Relaxed structures: VTeS

In VTeS, the spins of the V atoms were started parallel, alternating in sign from one plane of V to the next, or absent. Indices refer to the conventional cell of the ordered crystal (P2/m). The atoms, the lattice and the sizes of the moments relaxed in each state.

VTeS (P2/m), spins ferromagnetic, relaxed in rVV10:
{"group": "P2/m", "cell": {"a": 5.948, "b": 3.378, "c": 6.579, "beta": 96.97}, "sites": [["S", "2m", 0.3018, 0, 0.7935], ["Te", "2n", 0.2047, 0.5, 0.2902], ["V", "1a", 0, 0, 0], ["V", "1e", 0.5, 0.5, 0]]}

VTeS (P2/m), spins ferromagnetic, relaxed in HSE06+D3(BJ):
{"group": "P2/m", "cell": {"a": 5.924, "b": 3.268, "c": 6.185, "beta": 95.48}, "sites": [["S", "2m", 0.2996, 0, 0.7848], ["Te", "2n", 0.1966, 0.5, 0.2981], ["V", "1a", 0, 0, 0], ["V", "1e", 0.5, 0.5, 0]]}

VTeS (P2/m), spins alternating (001) planes, relaxed in r2SCAN+D3(BJ):
{"group": "P2/m", "cell": {"a": 5.977, "b": 3.34, "c": 6.481, "beta": 96.31}, "sites": [["S", "2m", 0.3026, 0, 0.7947], ["Te", "2n", 0.2004, 0.5, 0.2872], ["V", "1a", 0, 0, 0], ["V", "1e", 0.5, 0.5, 0]]}

VTeS (P2/m), spins alternating (001) planes, relaxed in rVV10:
{"group": "P2/m", "cell": {"a": 5.946, "b": 3.377, "c": 6.582, "beta": 96.78}, "sites": [["S", "2m", 0.3025, 0, 0.7934], ["Te", "2n", 0.2037, 0.5, 0.2899], ["V", "1a", 0, 0, 0], ["V", "1e", 0.5, 0.5, 0]]}

VTeS (P2/m), spins alternating (010) planes, relaxed in r2SCAN+D3(BJ):
{"group": "P2/m", "cell": {"a": 5.951, "b": 3.358, "c": 6.474, "beta": 96.38}, "sites": [["S", "2m", 0.3085, 0, 0.794], ["Te", "2n", 0.1978, 0.5, 0.2882], ["V", "1a", 0, 0, 0], ["V", "1e", 0.5, 0.5, 0]]}

VTeS (P2/m), spins alternating (010) planes, relaxed in rVV10:
{"group": "P2/m", "cell": {"a": 5.948, "b": 3.377, "c": 6.58, "beta": 96.96}, "sites": [["S", "2m", 0.3018, 0, 0.7936], ["Te", "2n", 0.2046, 0.5, 0.2901], ["V", "1a", 0, 0, 0], ["V", "1e", 0.5, 0.5, 0]]}

VTeS (P2/m), spins alternating (010) planes, relaxed in HSE06+D3(BJ):
{"group": "P2/m", "cell": {"a": 5.847, "b": 3.298, "c": 6.235, "beta": 96.2}, "sites": [["S", "2m", 0.3056, 0, 0.782], ["Te", "2n", 0.1969, 0.5, 0.2995], ["V", "1a", 0, 0, 0], ["V", "1e", 0.5, 0.5, 0]]}

VTeS (P2/m), no spin, relaxed in r2SCAN+D3(BJ):
{"group": "P2/m", "cell": {"a": 5.779, "b": 3.339, "c": 6.549, "beta": 97.58}, "sites": [["S", "2m", 0.3024, 0, 0.7951], ["Te", "2n", 0.2083, 0.5, 0.2852], ["V", "1a", 0, 0, 0], ["V", "1e", 0.5, 0.5, 0]]}

VTeS (P2/m), no spin, relaxed in rVV10:
{"group": "P2/m", "cell": {"a": 5.87, "b": 3.392, "c": 6.595, "beta": 97.39}, "sites": [["S", "2m", 0.3029, 0, 0.7943], ["Te", "2n", 0.2078, 0.5, 0.289], ["V", "1a", 0, 0, 0], ["V", "1e", 0.5, 0.5, 0]]}

VTeS (P2/m), no spin, relaxed in HSE06+D3(BJ):
{"group": "P2/m", "cell": {"a": 5.605, "b": 3.259, "c": 6.283, "beta": 97.49}, "sites": [["S", "2m", 0.303, 0, 0.7844], ["Te", "2n", 0.2088, 0.5, 0.2955], ["V", "1a", 0, 0, 0], ["V", "1e", 0.5, 0.5, 0]]}
